Ag2Cu3PdSn2 (Pm)

This crystal was derived from Ag2Cu3NiSn2 (Pm; itself made from Ag3Sn by substitution) by replacing Ni by Pd.

Method
LDA: plane-wave DFT (Quantum ESPRESSO), gave the structure
MACE-MPA-0: machine-learned potential, relaxed for itself
PBEsol: plane-wave DFT (VASP), relaxed for itself

Computing times, on virtual CPUs of a shared server
Method | k-points | One run
LDA (Quantum ESPRESSO) | 7×8×6 | 2.6 min on 16 CPUs
PBEsol (VASP) | 7×8×6 | not given
r2SCAN (VASP) | 7×8×6 | not given
MACE-MPA-0 | n/a | under 1 s on 1 CPU
One run is the wall time to compute the 8-atom cell from scratch, at fixed geometry with those k-points, plus any analysis of its bands, orbitals and charges, which differs between methods.

The density of states is a broadened average over interpolated bands, and can be 20% or more from the value at the Fermi level itself.

Structure
The crystal is monoclinic (Pm). Its primitive cell in extended XYZ format, in Å:
8
Lattice="4.8419 0 0.0519 0 4.409 0 0.0621 0 5.6426" pbc="T T T"
Pd 0.806 0 4.325
Cu 1.602 2.205 0.043
Cu 4.051 2.205 4.302
Cu 0.884 0 1.408
Ag 3.344 0 2.828
Ag 4.153 2.205 1.349
Sn 3.217 0 5.615
Sn 1.558 2.205 2.907

Properties
Formation energy (eV/atom): LDA gives −0.085, MACE-MPA-0 gives −0.064, PBEsol gives −0.105
Volume per atom (Å³): LDA gives 15.06, MACE-MPA-0 gives 16.43, PBEsol gives 15.61
Bulk modulus (GPa): MACE-MPA-0 gives 92
Density of states at E_F (states/eV per atom): LDA gives 0.29, PBEsol gives 0.29

It has no band gap in LDA.

Stability
At 0 K, MACE-MPA-0 finds no imaginary vibration in a supercell of 64 atoms.